Relaxed structures: VPt3

Biaxial strain was applied to VPt3 in the (001) plane. Positive strain is tensile. The atoms and the rest of the lattice relaxed, so that the only stress is the imposed one.

VPt3 (Pm-3m), spin-polarized, relaxed in PBEsol (VASP):
{"group": "Pm-3m", "cell": {"a": 3.868}, "sites": [["Pt", "3c", 0, 0.5, 0.5], ["V", "1a", 0, 0, 0]]}

VPt3 (Pm-3m), spin-polarized, relaxed in r2SCAN (GPAW):
{"group": "Pm-3m", "cell": {"a": 3.909}, "sites": [["Pt", "3c", 0, 0.5, 0.5], ["V", "1a", 0, 0, 0]]}

VPt3 (Pm-3m), spin-polarized, relaxed in r2SCAN-L (VASP):
{"group": "Pm-3m", "cell": {"a": 3.922}, "sites": [["Pt", "3c", 0, 0.5, 0.5], ["V", "1a", 0, 0, 0]]}

VPt3 (Pm-3m), +1% biaxial strain in the (001) plane, spin-polarized, relaxed in PBEsol (VASP):
{"group": "P4/mmm", "cell": {"a": 3.907, "c": 3.828}, "sites": [["Pt", "1c", 0.5, 0.5, 0], ["Pt", "2e", 0, 0.5, 0.5], ["V", "1a", 0, 0, 0]]}

VPt3 (Pm-3m), +1% biaxial strain in the (001) plane, spin-polarized, relaxed in r2SCAN (GPAW):
{"group": "P4/mmm", "cell": {"a": 3.948, "c": 3.868}, "sites": [["Pt", "1c", 0.5, 0.5, 0], ["Pt", "2e", 0, 0.5, 0.5], ["V", "1a", 0, 0, 0]]}

VPt3 (Pm-3m), +1% biaxial strain in the (001) plane, spin-polarized, relaxed in r2SCAN-L (VASP):
{"group": "P4/mmm", "cell": {"a": 3.962, "c": 3.881}, "sites": [["Pt", "1c", 0.5, 0.5, 0], ["Pt", "2e", 0, 0.5, 0.5], ["V", "1a", 0, 0, 0]]}

VPt3 (Pm-3m), +2% biaxial strain in the (001) plane, spin-polarized, relaxed in PBEsol (VASP):
{"group": "P4/mmm", "cell": {"a": 3.946, "c": 3.786}, "sites": [["Pt", "1c", 0.5, 0.5, 0], ["Pt", "2e", 0, 0.5, 0.5], ["V", "1a", 0, 0, 0]]}

VPt3 (Pm-3m), +2% biaxial strain in the (001) plane, spin-polarized, relaxed in r2SCAN (GPAW):
{"group": "P4/mmm", "cell": {"a": 3.988, "c": 3.826}, "sites": [["Pt", "1c", 0.5, 0.5, 0], ["Pt", "2e", 0, 0.5, 0.5], ["V", "1a", 0, 0, 0]]}

VPt3 (Pm-3m), +2% biaxial strain in the (001) plane, spin-polarized, relaxed in r2SCAN-L (VASP):
{"group": "P4/mmm", "cell": {"a": 4.001, "c": 3.839}, "sites": [["Pt", "1c", 0.5, 0.5, 0], ["Pt", "2e", 0, 0.5, 0.5], ["V", "1a", 0, 0, 0]]}

VPt3 (Pm-3m), +3% biaxial strain in the (001) plane, spin-polarized, relaxed in PBEsol (VASP):
{"group": "P4/mmm", "cell": {"a": 3.984, "c": 3.742}, "sites": [["Pt", "1c", 0.5, 0.5, 0], ["Pt", "2e", 0, 0.5, 0.5], ["V", "1a", 0, 0, 0]]}

VPt3 (Pm-3m), +3% biaxial strain in the (001) plane, spin-polarized, relaxed in r2SCAN (GPAW):
{"group": "P4/mmm", "cell": {"a": 4.027, "c": 3.784}, "sites": [["Pt", "1c", 0.5, 0.5, 0], ["Pt", "2e", 0, 0.5, 0.5], ["V", "1a", 0, 0, 0]]}

VPt3 (Pm-3m), +3% biaxial strain in the (001) plane, spin-polarized, relaxed in r2SCAN-L (VASP):
{"group": "P4/mmm", "cell": {"a": 4.04, "c": 3.795}, "sites": [["Pt", "1c", 0.5, 0.5, 0], ["Pt", "2e", 0, 0.5, 0.5], ["V", "1a", 0, 0, 0]]}

VPt3 (Pm-3m), +3% biaxial strain in the (001) plane, other dimensions held, spin-polarized, relaxed in PBEsol (VASP):
{"group": "P4/mmm", "cell": {"a": 3.984, "c": 3.868}, "sites": [["Pt", "1c", 0.5, 0.5, 0], ["Pt", "2e", 0, 0.5, 0.5], ["V", "1a", 0, 0, 0]]}

VPt3 (Pm-3m), +3% biaxial strain in the (001) plane, other dimensions held, spin-polarized, relaxed in r2SCAN (GPAW):
{"group": "P4/mmm", "cell": {"a": 4.027, "c": 3.909}, "sites": [["Pt", "1c", 0.5, 0.5, 0], ["Pt", "2e", 0, 0.5, 0.5], ["V", "1a", 0, 0, 0]]}

VPt3 (Pm-3m), +3% biaxial strain in the (001) plane, other dimensions held, spin-polarized, relaxed in r2SCAN-L (VASP):
{"group": "P4/mmm", "cell": {"a": 4.04, "c": 3.922}, "sites": [["Pt", "1c", 0.5, 0.5, 0], ["Pt", "2e", 0, 0.5, 0.5], ["V", "1a", 0, 0, 0]]}
